Crystal record: Fe2Co2PtNi (P6mm)

This crystal was derived from Co4PtNi (P6/mmm) by making a 1 + 1 superlattice of Co and Fe (0001) planes.

PBEsol: plane-wave DFT (VASP), gave the structure
PET-OMat-S: machine-learned potential, relaxed for itself

Computing times, on virtual CPUs of a shared AMD EPYC server
Method | k-points | One run
PBEsol (VASP) | 11×11×8 | not given
r2SCAN-L (VASP) | 11×11×8 | not given
r2SCAN (Quantum ESPRESSO) | 11×11×8 | 9.4 min on 16 CPUs
PET-OMat-S | n/a | under 1 s on 1 CPU
PBEsol+DMFT (w2dynamics) | 14×14×10 | not given
One run is the wall time to compute the 6-atom cell from scratch, at fixed geometry with those k-points, plus any analysis of its bands, orbitals and charges, which differs between methods. DMFT's k-points and times are for primitive cells, which can have fewer atoms, and one run covers its bands and all the iterations of its loop.

A machine-learned potential finds that this structure, once disturbed, distorts and gains at least 19 meV per atom. The anisotropy is the energy with the spins across an axis, as a mean over such directions, less that with them along it. Here that axis is the crystal's main axis of symmetry. It is the spin-orbit part alone, with no dipolar or shape energy, for a perfectly ordered crystal at 0 K, from the magnetic force theorem on a finer k-mesh than the one listed (in the first method, 19×19×13). In tests on 17 metals, PBEsol gave the measured sign for 16, but came within a factor of two for only 10. Bulk Fe2Co2PtNi (1 + 1 superlattice) was computed with parallel spins. At its relaxed geometry under PBEsol, the lower of two antiparallel starts ends about 40 meV per magnetic atom higher, and no other order was tried.

Formation energy (eV/atom): PBEsol gives 0.023, PET-OMat-S gives 0.000
Spin moment per atom (μB): PBEsol gives 1.54
Volume per atom (Å³): PBEsol gives 11.56, PET-OMat-S gives 12.10
Magnetocrystalline anisotropy (positive for an easy axis), in meV/atom: PBEsol gives −0.644

It has no band gap in PBEsol, and the states at the Fermi level are mainly Fe d and Co d. LDA in the program GPAW disagrees on the magnetocrystalline anisotropy (positive for an easy axis), giving −0.297 meV/atom. Dynamical mean-field theory (PBEsol+DMFT in w2dynamics; U = 7.3 eV and J = 0.88 eV on Co d; U = 6.6 eV and J = 0.82 eV on Fe d; U = 8.5 eV and J = 0.93 eV on Ni d) describes the paramagnet at 600 K. Such results depend on U and J. The paramagnet is a bad metal, in which d electrons of Fe scatter too strongly to form quasiparticles, so it has no mass enhancement. It has unscreened d moments of up to 2.0 μB.

At 0 K, PET-OMat-S finds it unstable, with imaginary vibration at the zone centre (down to 93i cm⁻¹). In PBEsol it is unstable against its elements.

{"space_group": "P6mm (No. 183)", "abc_angstrom": [4.024, 4.024, 4.948], "angles": [90, 90, 120], "sites": [["Fe", "2b", 0.3333, 0.6667, 0.2413], ["Co", "2b", 0.3333, 0.6667, 0.7592], ["Ni", "1a", 0, 0, 0.9971], ["Pt", "1a", 0, 0, 0.5018]]}